Ni2Ge3O8 (C2/m)

The starting structure is a calculated one from the Alexandria database (agm005644796).

Method
Our DFT code relaxed the cell in HSE06, with our DFT code's soft PAW datasets, plane waves to 420 eV, Gaussian smearing of 0.02 eV. A copy was also relaxed with r2SCAN (our DFT code) and the machine-learned potential MACE-MPA-0.

Computing times, on virtual CPUs of a shared AMD EPYC server
Method | k-points | One run
HSE06 (our DFT code) | 5×5×5 | 84 s on 6 CPUs
r2SCAN (our DFT code) | 5×5×5 | 2 min on 1 CPU
r2SCAN+rVV10 (our DFT code) | 5×5×5 | 49 s on 1 CPU
TASK (VASP) | 5×5×5 | not given
MACE-MPA-0 | n/a | under 1 s on 1 CPU
PBEsol+DMFT (w2dynamics) | 8×8×8 | not given
One run is the wall time to compute the 13-atom cell from scratch, at fixed geometry with those k-points, plus any analysis of its bands, orbitals and charges, which differs between methods. DMFT's k-points and times are for primitive cells, which can have fewer atoms, and one run covers its bands and all the iterations of its loop.

Bulk Ni2Ge3O8 was computed with parallel spins. At its relaxed geometry under PBEsol, the lower of two antiparallel starts ends within 15 meV per magnetic atom, so the true order is left open.

Structure
data_Ni2Ge3O8
_symmetry_space_group_name_H-M 'C2/m'
_symmetry_Int_Tables_number 12
_cell_length_a 9.636
_cell_length_b 5.693
_cell_length_c 4.887
_cell_angle_alpha 90
_cell_angle_beta 98.03
_cell_angle_gamma 90
loop_
_atom_site_label
_atom_site_fract_x
_atom_site_fract_y
_atom_site_fract_z
O1 0.0987 0 0.3539
O2 0.6051 0 0.3831
O3 0.3851 0.2735 0.1454
Ni1 0.7101 0 0.0643
Ge1 0 0 0
Ge2 0 0.2591 0.5

Ni has 5 O at 1.97 to 2.12 Å; Ge has 6 O at 1.84 to 1.94 Å.

Properties
Band gap (eV): HSE06 gives 4.05, r2SCAN gives 2.15
Formation energy (eV/atom): HSE06 gives −1.601, r2SCAN gives −1.563
Spin moment per atom (μB): HSE06 gives 0.31, r2SCAN gives 0.31
Volume per atom (Å³): HSE06 gives 10.21, r2SCAN gives 10.16, MACE-MPA-0 gives 10.66
Bulk modulus (GPa): MACE-MPA-0 gives 137
Harmonic-mean electron mass (m_e): r2SCAN gives 1.140

Local-orbital LDA in the program CP2K disagrees on the band gap, giving 0.35 eV. PBEsol in our DFT code disagrees on the band gap, giving 0.66 eV. Dynamical mean-field theory (PBEsol+DMFT in w2dynamics; U = 8.9 eV and J = 0.93 eV on Ni d; a static U of 8 eV on O p) describes the paramagnet at 600 K. Such results depend on U and J, and a gap is typically 0.6 eV off. The paramagnet is an insulator, whose gap is set by a wide band with few states. It has a gap of about 4.4 eV and unscreened d moments of up to 1.9 μB.

Stability
At 0 K, PBEsol in our DFT code finds no imaginary vibration at the zone centre.